Relaxed structures: CrNi5

Films of CrNi5 were cut with (110) or (101) faces. Each has the bulk's composition, and bare surfaces. Indices refer to the conventional cell of the ordered crystal (P4/mmm). On the cubic axes of the simpler crystal in which Cr and Ni aren't told apart, (110) is of the type {100} and (101) is of the type {331}. The in-plane lattice was held at the bulk's, and all atoms relaxed.

CrNi5 (P4/mmm), spin-polarized, relaxed in r2SCAN:
{"group": "P4/mmm", "cell": {"a": 2.451, "c": 10.608}, "sites": [["Cr", "1a", 0, 0, 0], ["Ni", "1d", 0.5, 0.5, 0.5], ["Ni", "2g", 0, 0, 0.3369], ["Ni", "2h", 0.5, 0.5, 0.1688]]}

CrNi5 (P4/mmm), spin-polarized, relaxed in r2SCAN+rVV10:
{"group": "P4/mmm", "cell": {"a": 2.44, "c": 10.582}, "sites": [["Cr", "1a", 0, 0, 0], ["Ni", "1d", 0.5, 0.5, 0.5], ["Ni", "2g", 0, 0, 0.3369], ["Ni", "2h", 0.5, 0.5, 0.169]]}

The (110) surface of CrNi5 (P4/mmm), 8.6 Å film, spin-polarized, relaxed in r2SCAN:
30
Lattice="10.608 0 0 0 3.4662 0 0 0 19.8971" pbc="T T F"
Cr 0 1.733 5.98
Ni 1.865 0 6.479
Ni 5.304 0 6.545
Ni 8.743 0 6.479
Ni 3.58 1.733 6.522
Ni 7.028 1.733 6.522
Cr 0 0 8.037
Ni 3.558 0 8.205
Ni 7.05 0 8.205
Ni 1.786 1.733 8.153
Ni 5.304 1.733 8.217
Ni 8.822 1.733 8.153
Ni 1.753 0 9.949
Ni 5.304 0 9.949
Ni 8.855 0 9.949
Cr 0 1.733 9.949
Ni 3.532 1.733 9.949
Ni 7.076 1.733 9.949
Ni 3.558 0 11.692
Ni 7.05 0 11.692
Ni 1.786 1.733 11.744
Ni 5.304 1.733 11.68
Ni 8.822 1.733 11.744
Cr 0 0 11.86
Ni 1.865 0 13.418
Ni 5.304 0 13.352
Ni 8.743 0 13.418
Ni 3.58 1.733 13.375
Ni 7.028 1.733 13.375
Cr 0 1.733 13.918

The (110) surface of CrNi5 (P4/mmm), 8.6 Å film, spin-polarized, relaxed in PBEsol (doubtful):
30
Lattice="10.5366 0 0 0 3.4512 0 0 0 19.8971" pbc="T T F"
Ni 5.268 0 6.53
Cr 0 1.726 6.517
Ni 3.54 1.726 6.527
Ni 6.996 1.726 6.527
Ni 1.822 0 6.553
Ni 8.715 0 6.553
Cr 0 0 8.175
Ni 3.546 0 8.216
Ni 6.99 0 8.216
Ni 1.779 1.726 8.214
Ni 5.268 1.726 8.191
Ni 8.758 1.726 8.214
Ni 1.773 0 9.949
Ni 5.268 0 9.949
Ni 8.764 0 9.949
Cr 0 1.726 9.949
Ni 3.552 1.726 9.949
Ni 6.985 1.726 9.949
Cr 0 0 11.722
Ni 3.546 0 11.681
Ni 6.99 0 11.681
Ni 1.779 1.726 11.684
Ni 5.268 1.726 11.706
Ni 8.758 1.726 11.684
Ni 1.822 0 13.344
Ni 8.715 0 13.344
Ni 5.268 0 13.368
Cr 0 1.726 13.38
Ni 3.54 1.726 13.37
Ni 6.996 1.726 13.37

The (110) surface of CrNi5 (P4/mmm), 8.6 Å film, spin-polarized, relaxed in r2SCAN+rVV10:
30
Lattice="10.5816 0 0 0 3.4514 0 0 0 19.8971" pbc="T T F"
Cr 0 1.726 5.989
Ni 1.862 0 6.486
Ni 8.72 0 6.486
Ni 3.57 1.726 6.528
Ni 7.012 1.726 6.528
Ni 5.291 0 6.55
Cr 0 0 8.04
Ni 3.549 0 8.212
Ni 7.033 0 8.212
Ni 1.778 1.726 8.16
Ni 5.291 1.726 8.221
Ni 8.803 1.726 8.16
Ni 1.749 0 9.949
Ni 5.291 0 9.949
Ni 8.833 0 9.949
Cr 0 1.726 9.949
Ni 3.523 1.726 9.949
Ni 7.059 1.726 9.949
Ni 3.549 0 11.685
Ni 7.033 0 11.685
Ni 1.778 1.726 11.737
Ni 5.291 1.726 11.676
Ni 8.803 1.726 11.737
Cr 0 0 11.857
Ni 5.291 0 13.347
Ni 1.862 0 13.411
Ni 8.72 0 13.411
Ni 3.57 1.726 13.369
Ni 7.012 1.726 13.369
Cr 0 1.726 13.908

The (101) surface of CrNi5 (P4/mmm), 9.5 Å film, spin-polarized, relaxed in r2SCAN (doubtful):
24
Lattice="10.8875 0 0 0 2.451 0 0 0 21.7259" pbc="T T F"
Ni 6.839 0 6.562
Ni 1.531 1.225 6.564
Cr 10.329 0 7.181
Ni 4.905 1.225 7.268
Ni 8.324 1.225 8.013
Ni 2.967 0 8.052
Ni 6.318 0 8.868
Ni 0.959 1.225 8.857
Cr 9.801 0 9.577
Ni 4.327 1.225 9.677
Ni 2.366 0 10.477
Ni 7.774 1.225 10.474
Ni 5.761 0 11.249
Ni 0.352 1.225 11.252
Ni 3.8 1.225 12.049
Cr 9.213 0 12.149
Ni 1.809 0 12.858
Ni 7.168 1.225 12.869
Ni 5.159 0 13.673
Ni 10.69 1.225 13.713
Cr 8.685 0 14.545
Ni 3.222 1.225 14.458
Ni 1.288 0 15.164
Ni 6.596 1.225 15.161

The (101) surface of CrNi5 (P4/mmm), 9.5 Å film, spin-polarized, relaxed in PBEsol:
24
Lattice="10.8155 0 0 0 2.4404 0 0 0 21.7259" pbc="T T F"
Ni 6.781 0 6.59
Ni 1.4 1.22 6.614
Ni 4.847 1.22 7.285
Cr 10.29 0 7.453
Ni 2.909 0 8.05
Ni 8.298 1.22 8.019
Ni 6.258 0 8.864
Ni 0.929 1.22 8.933
Cr 9.725 0 9.639
Ni 4.282 1.22 9.66
Ni 7.722 1.22 10.449
Ni 2.365 0 10.504
Ni 5.708 0 11.222
Ni 0.351 1.22 11.277
Cr 9.163 0 12.087
Ni 3.791 1.22 12.066
Ni 7.143 1.22 12.793
Ni 1.815 0 12.862
Ni 5.164 0 13.676
Ni 10.591 1.22 13.707
Cr 8.599 0 14.273
Ni 3.226 1.22 14.441
Ni 1.292 0 15.135
Ni 6.673 1.22 15.112

The (101) surface of CrNi5 (P4/mmm), 9.5 Å film, spin-polarized, relaxed in r2SCAN+rVV10 (doubtful):
24
Lattice="10.8594 0 0 0 2.4405 0 0 0 21.7259" pbc="T T F"
Ni 6.823 0 6.572
Ni 1.525 1.22 6.576
Cr 10.3 0 7.201
Ni 4.889 1.22 7.276
Ni 8.302 1.22 8.025
Ni 2.957 0 8.063
Ni 6.299 0 8.872
Ni 0.954 1.22 8.866
Cr 9.776 0 9.588
Ni 4.315 1.22 9.68
Ni 2.361 0 10.48
Ni 7.753 1.22 10.473
Ni 5.745 0 11.246
Ni 0.353 1.22 11.253
Ni 3.79 1.22 12.046
Cr 9.189 0 12.138
Ni 1.807 0 12.854
Ni 7.151 1.22 12.86
Ni 5.149 0 13.663
Ni 10.663 1.22 13.701
Cr 8.665 0 14.525
Ni 3.217 1.22 14.45
Ni 6.581 1.22 15.15
Ni 1.283 0 15.154
